Relaxed structures: Ba2PtPdGa6

One point defect at a time was put into Ba2PtPdGa6: Pd vacancy; Pt vacancy. The perfect cell has 40 atoms. Its lattice was held, and the atoms relaxed.

A neutral Pd vacancy in Ba2PtPdGa6 (R-3m), 40-atom cell, relaxed in r2SCAN:
{"group": "R-3m", "cell": {"a": 13.168, "c": 17.91}, "sites": [["Ba", "6c", 0, 0, 0.2049], ["Ba", "18h", 0.0007, 0.5003, 0.7959], ["Ga", "18h", 0.066, 0.132, 0.383], ["Ga", "18h", 0.0912, 0.1824, 0.9522], ["Ga", "36i", 0.0372, 0.2711, 0.7165], ["Pd", "9e", 0, 0.5, 0], ["Pt", "3b", 0, 0, 0.5], ["Pt", "9d", 0, 0.5, 0.5]]}

A neutral Pd vacancy in Ba2PtPdGa6 (R-3m), 40-atom cell, relaxed in PBEsol:
{"group": "R-3m", "cell": {"a": 13.092, "c": 17.766}, "sites": [["Ba", "6c", 0, 0, 0.208], ["Ba", "18h", 0.001, 0.5005, 0.795], ["Ga", "18h", 0.0666, 0.1332, 0.3839], ["Ga", "18h", 0.0884, 0.1767, 0.9492], ["Ga", "36i", 0.0369, 0.2722, 0.7169], ["Pd", "9e", 0, 0.5, 0], ["Pt", "3b", 0, 0, 0.5], ["Pt", "9d", 0, 0.5, 0.5]]}

A neutral Pt vacancy in Ba2PtPdGa6 (R-3m), 40-atom cell, relaxed in r2SCAN:
{"group": "R-3m", "cell": {"a": 13.168, "c": 17.91}, "sites": [["Ba", "6c", 0, 0, 0.2085], ["Ba", "18h", 0.0073, 0.5036, 0.7957], ["Ga", "18h", 0.0664, 0.1327, 0.3933], ["Ga", "18h", 0.1009, 0.2018, 0.9505], ["Ga", "36i", 0.0348, 0.2666, 0.7159], ["Pd", "3a", 0, 0, 0], ["Pd", "9e", 0, 0.5, 0], ["Pt", "9d", 0, 0.5, 0.5]]}

A neutral Pt vacancy in Ba2PtPdGa6 (R-3m), 40-atom cell, relaxed in PBEsol:
{"group": "R-3m", "cell": {"a": 13.092, "c": 17.766}, "sites": [["Ba", "6c", 0, 0, 0.2122], ["Ba", "18h", 0.0099, 0.505, 0.7946], ["Ga", "18h", 0.0671, 0.1343, 0.398], ["Ga", "18h", 0.1002, 0.2003, 0.9493], ["Ga", "36i", 0.034, 0.2664, 0.7162], ["Pd", "3a", 0, 0, 0], ["Pd", "9e", 0, 0.5, 0], ["Pt", "9d", 0, 0.5, 0.5]]}
